Relaxed structures: Sc2GaAlN4

In Sc2GaAlN4, one Al atom in 4 was replaced by Zn or Pb. All runs used one cell of 32 atoms, in which the atoms and the lattice relaxed.

Sc2GaAlN4 (P2/m), relaxed in r2SCAN+rVV10:
{"group": "P2/m", "cell": {"a": 5.233, "b": 3.069, "c": 5.32, "beta": 109.86}, "sites": [["Al", "1a", 0, 0, 0], ["Ga", "1f", 0, 0.5, 0.5], ["N", "2m", 0.2346, 0, 0.7504], ["N", "2n", 0.2346, 0.5, 0.2394], ["Sc", "1e", 0.5, 0.5, 0], ["Sc", "1g", 0.5, 0, 0.5]]}

Zn substituting for Al in Sc2GaAlN4 (P2/m), 1 in 4, relaxed in r2SCAN:
{"group": "C2/m", "cell": {"a": 12.168, "b": 6.186, "c": 8.678, "beta": 91.37}, "sites": [["Al", "2b", 0, 0.5, 0], ["Al", "4i", 0.2499, 0, 0.5004], ["Ga", "8j", 0.1261, 0.2516, 0.7496], ["N", "4i", 0.004, 0.5, 0.7572], ["N", "4i", 0.0049, 0, 0.7479], ["N", "4i", 0.2461, 0, 0.7407], ["N", "4i", 0.2483, 0.5, 0.7412], ["N", "8j", 0.1224, 0.2629, 0.9963], ["N", "8j", 0.1319, 0.2519, 0.5019], ["Sc", "2c", 0, 0, 0.5], ["Sc", "2d", 0, 0.5, 0.5], ["Sc", "4i", 0.245, 0, 0.9974], ["Sc", "8j", 0.1234, 0.2493, 0.2482], ["Zn", "2a", 0, 0, 0]]}

Zn substituting for Al in Sc2GaAlN4 (P2/m), 1 in 4, relaxed in PBEsol:
{"group": "C2/m", "cell": {"a": 12.11, "b": 6.171, "c": 8.652, "beta": 91.56}, "sites": [["Al", "2b", 0, 0.5, 0], ["Al", "4i", 0.2498, 0, 0.5004], ["Ga", "8j", 0.1262, 0.2517, 0.7496], ["N", "4i", 0.0037, 0.5, 0.7568], ["N", "4i", 0.0046, 0, 0.7478], ["N", "4i", 0.2466, 0, 0.7411], ["N", "4i", 0.2488, 0.5, 0.7418], ["N", "8j", 0.1227, 0.2628, 0.9968], ["N", "8j", 0.1315, 0.2518, 0.5013], ["Sc", "2c", 0, 0, 0.5], ["Sc", "2d", 0, 0.5, 0.5], ["Sc", "4i", 0.2446, 0, 0.997], ["Sc", "8j", 0.1232, 0.2491, 0.2479], ["Zn", "2a", 0, 0, 0]]}

Zn substituting for Al in Sc2GaAlN4 (P2/m), 1 in 4, relaxed in r2SCAN+rVV10:
{"group": "C2/m", "cell": {"a": 12.147, "b": 6.174, "c": 8.661, "beta": 91.39}, "sites": [["Al", "2b", 0, 0.5, 0], ["Al", "4i", 0.2499, 0, 0.5004], ["Ga", "8j", 0.1261, 0.2516, 0.7495], ["N", "4i", 0.004, 0.5, 0.7572], ["N", "4i", 0.005, 0, 0.7481], ["N", "4i", 0.2461, 0, 0.7408], ["N", "4i", 0.2483, 0.5, 0.7413], ["N", "8j", 0.1224, 0.2629, 0.9963], ["N", "8j", 0.1319, 0.2518, 0.502], ["Sc", "2c", 0, 0, 0.5], ["Sc", "2d", 0, 0.5, 0.5], ["Sc", "4i", 0.2447, 0, 0.9973], ["Sc", "8j", 0.1234, 0.2493, 0.2482], ["Zn", "2a", 0, 0, 0]]}

Pb substituting for Al in Sc2GaAlN4 (P2/m), 1 in 4, relaxed in r2SCAN:
{"group": "C2/m", "cell": {"a": 12.286, "b": 6.212, "c": 8.804, "beta": 90.62}, "sites": [["Al", "2b", 0, 0.5, 0], ["Al", "4i", 0.2486, 0, 0.5005], ["Ga", "8j", 0.1274, 0.2565, 0.7405], ["N", "4i", 0.0044, 0, 0.7433], ["N", "4i", 0.0049, 0.5, 0.7561], ["N", "4i", 0.2436, 0, 0.7402], ["N", "4i", 0.2471, 0.5, 0.7399], ["N", "8j", 0.1231, 0.2684, 0.999], ["N", "8j", 0.1329, 0.2518, 0.5024], ["Pb", "2a", 0, 0, 0], ["Sc", "2c", 0, 0, 0.5], ["Sc", "2d", 0, 0.5, 0.5], ["Sc", "4i", 0.2486, 0, 0.9994], ["Sc", "8j", 0.1271, 0.254, 0.2556]]}

Pb substituting for Al in Sc2GaAlN4 (P2/m), 1 in 4, relaxed in PBEsol:
{"group": "C2/m", "cell": {"a": 12.24, "b": 6.198, "c": 8.763, "beta": 90.76}, "sites": [["Al", "2b", 0, 0.5, 0], ["Al", "4i", 0.2487, 0, 0.5005], ["Ga", "8j", 0.1273, 0.2565, 0.7413], ["N", "4i", 0.004, 0, 0.7431], ["N", "4i", 0.0042, 0.5, 0.7564], ["N", "4i", 0.2441, 0, 0.7408], ["N", "4i", 0.2477, 0.5, 0.7405], ["N", "8j", 0.1236, 0.2682, 0.9987], ["N", "8j", 0.1324, 0.2518, 0.5021], ["Pb", "2a", 0, 0, 0], ["Sc", "2c", 0, 0, 0.5], ["Sc", "2d", 0, 0.5, 0.5], ["Sc", "4i", 0.2482, 0, 0.9991], ["Sc", "8j", 0.1272, 0.2539, 0.2556]]}

Pb substituting for Al in Sc2GaAlN4 (P2/m), 1 in 4, relaxed in r2SCAN+rVV10:
{"group": "C2/m", "cell": {"a": 12.265, "b": 6.202, "c": 8.777, "beta": 90.64}, "sites": [["Al", "2b", 0, 0.5, 0], ["Al", "4i", 0.2487, 0, 0.5005], ["Ga", "8j", 0.1273, 0.2565, 0.7411], ["N", "4i", 0.0045, 0, 0.7435], ["N", "4i", 0.0047, 0.5, 0.7565], ["N", "4i", 0.2437, 0, 0.7405], ["N", "4i", 0.2473, 0.5, 0.74], ["N", "8j", 0.1231, 0.2682, 0.9983], ["N", "8j", 0.1329, 0.2517, 0.5026], ["Pb", "2a", 0, 0, 0], ["Sc", "2c", 0, 0, 0.5], ["Sc", "2d", 0, 0.5, 0.5], ["Sc", "4i", 0.2484, 0, 0.9992], ["Sc", "8j", 0.127, 0.254, 0.2555]]}
